Y8O5N (C222)

This crystal was derived from Y4N3 (I4/mmm) by replacing 83.3% of the N by O in an ordered pattern.

How was it computed?
Structure relaxed by r2SCAN in the program VASP. Relaxed separately: PBEsol (VASP) and the machine-learned potential MACE-MPA-0.

Computing times, on virtual CPUs of a shared Intel Xeon server
Method | k-points | One run
r2SCAN (VASP) | 6×6×5 | not given
r2SCAN (GPAW) | 6×6×5 | 12 min on 8 CPUs
PBEsol (VASP) | 6×6×5 | not given
TM (VASP) | 6×6×5 | not given
MACE-MPA-0 | n/a | under 1 s on 1 CPU
One run is the wall time to compute the 14-atom cell from scratch, at fixed geometry with those k-points, plus any analysis of its bands, orbitals and charges, which differs between methods.

The density of states is a broadened average over interpolated bands, and can be 20% or more from the value at the Fermi level itself.

Where are the atoms?
{"space_group": "C222 (No. 21)", "abc_angstrom": [6.78, 10.028, 6.78], "angles": [90, 90, 90], "sites": [["O", "4k", 0.25, 0.25, 0.7473], ["O", "2c", 0, 0.5, 0.5], ["O", "2a", 0, 0, 0], ["O", "2d", 0, 0, 0.5], ["N", "2b", 0, 0.5, 0], ["Y", "4h", 0, 0.2493, 0.5], ["Y", "4g", 0, 0.2533, 0], ["Y", "8l", 0.2475, 0.5106, 0.2468]]}

What is known of its stability?
At 0 K, MACE-MPA-0 finds no imaginary vibration at the zone centre. Its r2SCAN energy of mixing from Y4N3 and Y4O3 in the I4/mmm structure is −13 meV/atom.

What does the calculation predict?
Property | Method and value
Formation energy (eV/atom) | r2SCAN gives −2.472, PBEsol gives −2.402, MACE-MPA-0 gives −2.353
Volume per atom (Å³) | r2SCAN gives 16.46, PBEsol gives 15.94, MACE-MPA-0 gives 16.62
Bulk modulus (GPa) | MACE-MPA-0 gives 110
Density of states within 0.4 eV of E_F (states/eV per atom) | r2SCAN gives 0.55, PBEsol gives 0.58

It has no band gap in r2SCAN, and the states at the Fermi level are mainly Y d.